Relaxed structures: MgFeO3

In MgFeO3, every Fe atom was replaced by Ru or Os. Each began in the structure of MgFeO3, and the atoms and the lattice relaxed within its symmetry.

MgFeO3 (R-3), spin-polarized, unstable to distortion according to a learned potential, relaxed in PBEsol (GPAW):
{"group": "R-3", "cell": {"a": 4.918, "c": 13.588}, "sites": [["Fe", "6c", 0, 0, 0.3409], ["Mg", "6c", 0, 0, 0.1405], ["O", "18f", 0.0162, 0.3767, 0.9228]]}

MgRuO3 (R-3), relaxed in PBEsol (GPAW):
{"group": "R-3", "cell": {"a": 4.948, "c": 14.505}, "sites": [["Mg", "6c", 0, 0, 0.1478], ["O", "18f", 0.008, 0.3167, 0.2524], ["Ru", "6c", 0, 0, 0.3403]]}

MgOsO3 (R-3), unstable to distortion according to a learned potential, relaxed in PBEsol (GPAW) (doubtful):
{"group": "R-3", "cell": {"a": 4.838, "c": 15.133}, "sites": [["Mg", "6c", 0, 0, 0.1503], ["O", "18f", 0.0079, 0.3179, 0.2503], ["Os", "6c", 0, 0, 0.3387]]}

MgRuO3 (R-3), held on the lattice of MgFeO3, relaxed in PBEsol (GPAW):
{"group": "R-3", "cell": {"a": 4.918, "c": 13.589}, "sites": [["Mg", "6c", 0, 0, 0.1469], ["O", "18f", 0.007, 0.69, 0.2503], ["Ru", "6c", 0, 0, 0.3422]]}
